Relaxed structures: SrMnBi2

A uniaxial stress strained SrMnBi2 along [110]. Positive strain is tensile. The atoms and the rest of the lattice relaxed, so that the only stress is the imposed one.

SrMnBi2 (I-4m2), +0.75% uniaxial strain along [110], spin-polarized, relaxed in PBEsol (VASP):
{"group": "Fmmm", "cell": {"a": 6.367, "b": 6.417, "c": 22.277}, "sites": [["Bi", "8e", 0.25, 0.25, 0], ["Bi", "8i", 0, 0, 0.3229], ["Mn", "8f", 0.25, 0.25, 0.25], ["Sr", "8i", 0, 0, 0.1193]]}

SrMnBi2 (I-4m2), +1.5% uniaxial strain along [110], spin-polarized, relaxed in PBEsol (VASP):
{"group": "F222", "cell": {"a": 6.367, "b": 6.465, "c": 22.178}, "sites": [["Bi", "8g", 0, 0, 0.3228], ["Bi", "8h", 0.25, 0.25, 0.0002], ["Mn", "4c", 0.25, 0.25, 0.25], ["Mn", "4d", 0.25, 0.25, 0.75], ["Sr", "8g", 0, 0, 0.1197]]}

SrMnBi2 (I-4m2), +2.25% uniaxial strain along [110], spin-polarized, relaxed in PBEsol (VASP):
{"group": "F222", "cell": {"a": 6.364, "b": 6.513, "c": 22.107}, "sites": [["Bi", "8g", 0, 0, 0.3227], ["Bi", "8h", 0.25, 0.25, 0.0001], ["Mn", "4c", 0.25, 0.25, 0.25], ["Mn", "4d", 0.25, 0.25, 0.75], ["Sr", "8g", 0, 0, 0.12]]}

SrMnBi2 (I-4m2), +2.25% uniaxial strain along [110], other dimensions held, spin-polarized, relaxed in PBEsol (VASP):
{"group": "F222", "cell": {"a": 6.369, "b": 6.513, "c": 22.359}, "sites": [["Bi", "8g", 0, 0, 0.3222], ["Bi", "8h", 0.25, 0.25, 0.5001], ["Mn", "4c", 0.25, 0.25, 0.25], ["Mn", "4d", 0.25, 0.25, 0.75], ["Sr", "8g", 0, 0, 0.1194]]}
